Relaxed structures: Mo2RhCo

In Mo2RhCo, one Mo atom in 16 was replaced by Nb or W. All runs used one cell of 32 atoms, in which the atoms and the lattice relaxed.

Mo2RhCo (P4/mmm), relaxed in HSE06:
{"group": "P4/mmm", "cell": {"a": 3.755, "c": 3.799}, "sites": [["Co", "1a", 0, 0, 0], ["Mo", "2e", 0, 0.5, 0.5], ["Rh", "1c", 0.5, 0.5, 0]]}

Mo2RhCo (P4/mmm), relaxed in HISS:
{"group": "P4/mmm", "cell": {"a": 3.741, "c": 3.793}, "sites": [["Co", "1a", 0, 0, 0], ["Mo", "2e", 0, 0.5, 0.5], ["Rh", "1c", 0.5, 0.5, 0]]}

Nb substituting for Mo in Mo2RhCo (P4/mmm), 1 in 16, relaxed in r2SCAN:
{"group": "Fmmm", "cell": {"a": 7.637, "b": 15.139, "c": 15.152}, "sites": [["Co", "16j", 0.25, 0.25, 0.1251], ["Co", "16n", 0.2469, 0, 0.1263], ["Mo", "4a", 0, 0, 0], ["Mo", "8c", 0, 0.25, 0.25], ["Mo", "8h", 0, 0.2497, 0.5], ["Mo", "8i", 0, 0, 0.2514], ["Mo", "16m", 0, 0.1246, 0.1252], ["Mo", "16m", 0, 0.1271, 0.3737], ["Nb", "4b", 0, 0, 0.5], ["Rh", "16k", 0.25, 0.1251, 0.25], ["Rh", "16o", 0.2487, 0.126, 0]]}

Nb substituting for Mo in Mo2RhCo (P4/mmm), 1 in 16, relaxed in PBEsol:
{"group": "Fmmm", "cell": {"a": 7.595, "b": 15.066, "c": 15.073}, "sites": [["Co", "16j", 0.25, 0.25, 0.1251], ["Co", "16n", 0.2469, 0, 0.1263], ["Mo", "4a", 0, 0, 0], ["Mo", "8c", 0, 0.25, 0.25], ["Mo", "8h", 0, 0.2497, 0.5], ["Mo", "8i", 0, 0, 0.2514], ["Mo", "16m", 0, 0.1247, 0.1253], ["Mo", "16m", 0, 0.127, 0.3738], ["Nb", "4b", 0, 0, 0.5], ["Rh", "16k", 0.25, 0.1251, 0.25], ["Rh", "16o", 0.2486, 0.1259, 0]]}

Nb substituting for Mo in Mo2RhCo (P4/mmm), 1 in 16, relaxed in r2SCAN+rVV10:
{"group": "Fmmm", "cell": {"a": 7.616, "b": 15.101, "c": 15.112}, "sites": [["Co", "16j", 0.25, 0.25, 0.1252], ["Co", "16n", 0.247, 0, 0.1263], ["Mo", "4a", 0, 0, 0], ["Mo", "8c", 0, 0.25, 0.25], ["Mo", "8h", 0, 0.2497, 0.5], ["Mo", "8i", 0, 0, 0.2514], ["Mo", "16m", 0, 0.1246, 0.1253], ["Mo", "16m", 0, 0.1271, 0.3738], ["Nb", "4b", 0, 0, 0.5], ["Rh", "16k", 0.25, 0.1251, 0.25], ["Rh", "16o", 0.2487, 0.1259, 0]]}

Nb substituting for Mo in Mo2RhCo (P4/mmm), 1 in 16, relaxed in HSE06:
{"group": "Fmmm", "cell": {"a": 7.617, "b": 15.035, "c": 15.045}, "sites": [["Co", "16j", 0.25, 0.25, 0.1252], ["Co", "16n", 0.2473, 0, 0.1262], ["Mo", "4a", 0, 0, 0], ["Mo", "8c", 0, 0.25, 0.25], ["Mo", "8h", 0, 0.2496, 0.5], ["Mo", "8i", 0, 0, 0.2515], ["Mo", "16m", 0, 0.1246, 0.1253], ["Mo", "16m", 0, 0.1271, 0.3737], ["Nb", "4b", 0, 0, 0.5], ["Rh", "16k", 0.25, 0.1252, 0.25], ["Rh", "16o", 0.2486, 0.126, 0]]}

W substituting for Mo in Mo2RhCo (P4/mmm), 1 in 16, relaxed in r2SCAN:
{"group": "Fmmm", "cell": {"a": 7.623, "b": 15.127, "c": 15.128}, "sites": [["Co", "16k", 0.25, 0.1249, 0.25], ["Co", "16o", 0.2493, 0.1248, 0.5], ["Mo", "4a", 0, 0, 0], ["Mo", "8c", 0, 0.25, 0.25], ["Mo", "8h", 0, 0.2498, 0], ["Mo", "8i", 0, 0, 0.2499], ["Mo", "16m", 0, 0.1249, 0.1249], ["Mo", "16m", 0, 0.1254, 0.3746], ["Rh", "16j", 0.25, 0.25, 0.1249], ["Rh", "16n", 0.2497, 0, 0.375], ["W", "4b", 0, 0, 0.5]]}

W substituting for Mo in Mo2RhCo (P4/mmm), 1 in 16, relaxed in PBEsol:
{"group": "Fmmm", "cell": {"a": 7.589, "b": 15.047, "c": 15.05}, "sites": [["Co", "16k", 0.25, 0.1249, 0.25], ["Co", "16o", 0.2495, 0.1249, 0], ["Mo", "4b", 0, 0, 0.5], ["Mo", "8c", 0, 0.25, 0.25], ["Mo", "8h", 0, 0.2499, 0.5], ["Mo", "8i", 0, 0, 0.2501], ["Mo", "16m", 0, 0.1249, 0.3751], ["Mo", "16m", 0, 0.1254, 0.1254], ["Rh", "16j", 0.25, 0.25, 0.1249], ["Rh", "16n", 0.2498, 0, 0.125], ["W", "4a", 0, 0, 0]]}

W substituting for Mo in Mo2RhCo (P4/mmm), 1 in 16, relaxed in r2SCAN+rVV10:
{"group": "Fmmm", "cell": {"a": 7.603, "b": 15.087, "c": 15.089}, "sites": [["Co", "16k", 0.25, 0.1249, 0.25], ["Co", "16o", 0.2493, 0.1248, 0.5], ["Mo", "4a", 0, 0, 0], ["Mo", "8c", 0, 0.25, 0.25], ["Mo", "8h", 0, 0.2499, 0], ["Mo", "8i", 0, 0, 0.25], ["Mo", "16m", 0, 0.1249, 0.1249], ["Mo", "16m", 0, 0.1254, 0.3746], ["Rh", "16j", 0.25, 0.25, 0.1249], ["Rh", "16n", 0.2497, 0, 0.375], ["W", "4b", 0, 0, 0.5]]}

W substituting for Mo in Mo2RhCo (P4/mmm), 1 in 16, relaxed in HSE06:
{"group": "Fmmm", "cell": {"a": 7.605, "b": 15.024, "c": 15.025}, "sites": [["Co", "16j", 0.25, 0.25, 0.1249], ["Co", "16n", 0.2496, 0, 0.1249], ["Mo", "4b", 0, 0, 0.5], ["Mo", "8c", 0, 0.25, 0.25], ["Mo", "8h", 0, 0.25, 0.5], ["Mo", "8i", 0, 0, 0.2501], ["Mo", "16m", 0, 0.1249, 0.375], ["Mo", "16m", 0, 0.1255, 0.1254], ["Rh", "16k", 0.25, 0.1249, 0.25], ["Rh", "16o", 0.2498, 0.125, 0], ["W", "4a", 0, 0, 0]]}

W substituting for Mo in Mo2RhCo (P4/mmm), 1 in 16, relaxed in HISS:
{"group": "Fmmm", "cell": {"a": 7.587, "b": 14.972, "c": 14.972}, "sites": [["Co", "16j", 0.25, 0.25, 0.1249], ["Co", "16n", 0.2495, 0, 0.3751], ["Mo", "4a", 0, 0, 0], ["Mo", "8c", 0, 0.25, 0.25], ["Mo", "8h", 0, 0.25, 0], ["Mo", "8i", 0, 0, 0.2498], ["Mo", "16m", 0, 0.125, 0.125], ["Mo", "16m", 0, 0.1255, 0.3746], ["Rh", "16k", 0.25, 0.1249, 0.25], ["Rh", "16o", 0.2498, 0.125, 0.5], ["W", "4b", 0, 0, 0.5]]}
